Relaxed structures: Ti2RuCoSi2

Films of Ti2RuCoSi2 with (100) faces were cut to different thicknesses. Each has the bulk's composition, and bare surfaces. Indices refer to the conventional cell of the ordered crystal (Pmn21). The in-plane lattice was held at the bulk's, and all atoms relaxed.

Ti2RuCoSi2 (Pmn21), relaxed in PBEsol:
{"group": "Pmn2_1", "cell": {"a": 3.793, "b": 6.08, "c": 7.007}, "sites": [["Co", "2a", 0, 0.9086, 0.4402], ["Ru", "2a", 0, 0.3992, 0.0643], ["Si", "2a", 0, 0.0147, 0.1182], ["Si", "2a", 0, 0.5322, 0.3807], ["Ti", "2a", 0, 0.2675, 0.6883], ["Ti", "2a", 0, 0.7667, 0.8083]]}

Ti2RuCoSi2 (Pmn21), relaxed in r2SCAN+rVV10:
{"group": "Pmn2_1", "cell": {"a": 3.807, "b": 6.111, "c": 7.0}, "sites": [["Co", "2a", 0, 0.9076, 0.4388], ["Ru", "2a", 0, 0.3991, 0.0657], ["Si", "2a", 0, 0.0158, 0.1159], ["Si", "2a", 0, 0.533, 0.3825], ["Ti", "2a", 0, 0.2651, 0.6908], ["Ti", "2a", 0, 0.7651, 0.8064]]}

The (100) surface of Ti2RuCoSi2 (Pmn21), 3.8 Å film, relaxed in r2SCAN:
12
Lattice="6.1286 0 0 0 7.0093 0 0 0 14.8965" pbc="T T F"
Si 0.325 2.051 6.179
Ru 2.598 2.798 6.434
Si 3.792 0.728 6.468
Ti 4.215 5.139 6.63
Ti 1.426 6.271 6.814
Co 0.377 4.041 7.259
Co 5.751 0.536 7.638
Ti 4.703 2.766 8.082
Ti 1.913 1.635 8.266
Si 2.336 4.233 8.429
Ru 3.53 6.303 8.462
Si 5.804 5.556 8.717

The (100) surface of Ti2RuCoSi2 (Pmn21), 3.8 Å film, relaxed in PBEsol:
12
Lattice="6.0798 0 0 0 7.007 0 0 0 14.8965" pbc="T T F"
Si 0.31 2.039 6.173
Ru 2.581 2.8 6.437
Si 3.761 0.727 6.469
Ti 4.176 5.127 6.636
Ti 1.408 6.286 6.819
Co 0.383 4.042 7.235
Co 5.697 0.539 7.662
Ti 4.672 2.782 8.078
Ti 1.904 1.624 8.26
Si 2.318 4.231 8.427
Ru 3.499 6.303 8.459
Si 5.77 5.543 8.723

The (100) surface of Ti2RuCoSi2 (Pmn21), 3.8 Å film, relaxed in r2SCAN+rVV10:
12
Lattice="6.1103 0 0 0 7.0009 0 0 0 14.8965" pbc="T T F"
Si 0.32 2.05 6.174
Ru 2.594 2.806 6.436
Si 3.779 0.728 6.458
Ti 4.206 5.13 6.631
Ti 1.426 6.255 6.809
Co 0.376 4.034 7.263
Co 5.735 0.533 7.633
Ti 4.685 2.755 8.087
Ti 1.904 1.629 8.265
Si 2.331 4.228 8.439
Ru 3.516 6.306 8.461
Si 5.79 5.551 8.722

The (100) surface of Ti2RuCoSi2 (Pmn21), 5.7 Å film, relaxed in r2SCAN:
18
Lattice="6.1286 0 0 0 7.0093 0 0 0 16.793" pbc="T T F"
Si 3.799 0.363 6.372
Ru 2.942 2.673 6.444
Si 0.552 3.144 6.476
Co 5.987 0.894 6.553
Ti 4.37 4.661 6.701
Ti 1.233 5.786 6.723
Ti 1.473 1.333 8.397
Ti 4.549 2.154 8.397
Si 2.271 3.906 8.397
Co 6.029 4.285 8.397
Ru 3.039 6.257 8.397
Si 5.479 6.602 8.397
Ti 4.37 4.661 10.092
Ti 1.233 5.786 10.07
Co 5.987 0.894 10.24
Ru 2.942 2.673 10.349
Si 0.552 3.144 10.317
Si 3.799 0.363 10.421

The (100) surface of Ti2RuCoSi2 (Pmn21), 5.7 Å film, relaxed in PBEsol:
18
Lattice="6.0798 0 0 0 7.007 0 0 0 16.793" pbc="T T F"
Si 3.747 0.378 6.374
Ru 2.921 2.682 6.449
Si 0.533 3.131 6.481
Co 5.942 0.881 6.555
Ti 4.33 4.674 6.707
Ti 1.228 5.775 6.723
Ti 1.491 1.324 8.397
Ti 4.536 2.161 8.397
Si 2.259 3.905 8.397
Co 5.972 4.272 8.397
Ru 3.011 6.26 8.397
Si 5.451 6.595 8.397
Ti 4.33 4.674 10.086
Ti 1.228 5.775 10.07
Co 5.942 0.881 10.238
Ru 2.921 2.682 10.344
Si 0.533 3.131 10.312
Si 3.747 0.378 10.419

The (100) surface of Ti2RuCoSi2 (Pmn21), 5.7 Å film, relaxed in r2SCAN+rVV10:
18
Lattice="6.1103 0 0 0 7.0009 0 0 0 16.793" pbc="T T F"
Si 3.782 0.362 6.367
Ru 2.933 2.669 6.445
Si 0.547 3.139 6.477
Co 5.969 0.89 6.552
Ti 4.359 4.659 6.7
Ti 1.233 5.779 6.718
Ti 1.473 1.332 8.397
Ti 4.538 2.15 8.397
Si 2.265 3.902 8.397
Co 6.01 4.278 8.397
Ru 3.029 6.253 8.397
Si 5.467 6.594 8.397
Ti 4.359 4.659 10.093
Ti 1.233 5.779 10.075
Co 5.969 0.89 10.241
Ru 2.933 2.669 10.348
Si 0.547 3.139 10.316
Si 3.782 0.362 10.426

The (100) surface of Ti2RuCoSi2 (Pmn21), 7.6 Å film, relaxed in r2SCAN:
24
Lattice="6.1286 0 0 0 7.0093 0 0 0 18.6895" pbc="T T F"
Si 3.695 1.047 6.248
Si 6.03 2.585 6.425
Ru 2.241 2.864 6.486
Co 5.779 0.366 6.665
Ti 4.791 4.783 6.8
Ti 1.622 5.783 6.782
Ru 3.572 6.545 8.174
Ti 1.504 1.428 8.332
Co 0.483 4.024 8.28
Si 2.823 4.144 8.386
Ti 4.494 2.184 8.521
Si 5.979 6.303 8.538
Si 0.149 2.799 10.152
Ti 1.634 5.689 10.168
Si 3.306 0.639 10.304
Co 5.645 0.519 10.41
Ti 4.625 4.933 10.357
Ru 2.557 3.04 10.516
Ti 1.337 1.278 11.889
Ti 4.506 2.279 11.907
Co 0.35 3.871 12.025
Ru 3.888 6.368 12.203
Si 0.098 6.089 12.265
Si 2.433 4.552 12.441

The (100) surface of Ti2RuCoSi2 (Pmn21), 7.6 Å film, relaxed in PBEsol:
24
Lattice="6.0798 0 0 0 7.007 0 0 0 18.6895" pbc="T T F"
Si 3.642 1.154 6.241
Si 6.037 2.557 6.425
Ru 2.26 2.997 6.505
Co 5.678 0.372 6.673
Ti 4.659 4.714 6.806
Ti 1.562 5.734 6.795
Ru 3.468 6.538 8.08
Ti 1.483 1.373 8.34
Co 0.419 4.002 8.27
Ti 4.496 2.194 8.54
Si 2.768 4.13 8.471
Si 5.863 6.277 8.526
Ti 1.584 5.698 10.149
Si 3.311 0.626 10.219
Si 0.217 2.773 10.164
Ti 4.597 4.877 10.35
Co 5.661 0.498 10.42
Ru 2.612 3.035 10.609
Ti 1.421 1.211 11.883
Ti 4.518 2.23 11.894
Co 0.402 3.876 12.016
Ru 3.819 6.501 12.184
Si 0.042 6.06 12.265
Si 2.438 4.657 12.448

The (100) surface of Ti2RuCoSi2 (Pmn21), 7.6 Å film, relaxed in r2SCAN+rVV10:
24
Lattice="6.1103 0 0 0 7.0009 0 0 0 18.6895" pbc="T T F"
Si 3.682 1.037 6.247
Si 6.015 2.589 6.426
Ru 2.242 2.865 6.487
Co 5.77 0.367 6.669
Ti 4.774 4.783 6.795
Ti 1.623 5.774 6.776
Ru 3.568 6.539 8.182
Ti 1.499 1.424 8.337
Co 0.488 4.016 8.286
Si 2.819 4.143 8.387
Ti 4.478 2.178 8.515
Si 5.97 6.29 8.538
Si 0.141 2.789 10.151
Ti 1.632 5.679 10.174
Si 3.292 0.643 10.302
Co 5.623 0.515 10.404
Ti 4.612 4.925 10.352
Ru 2.542 3.038 10.507
Ti 1.336 1.282 11.894
Ti 4.487 2.273 11.914
Co 0.34 3.868 12.02
Ru 3.868 6.366 12.202
Si 0.095 6.09 12.263
Si 2.428 4.537 12.442
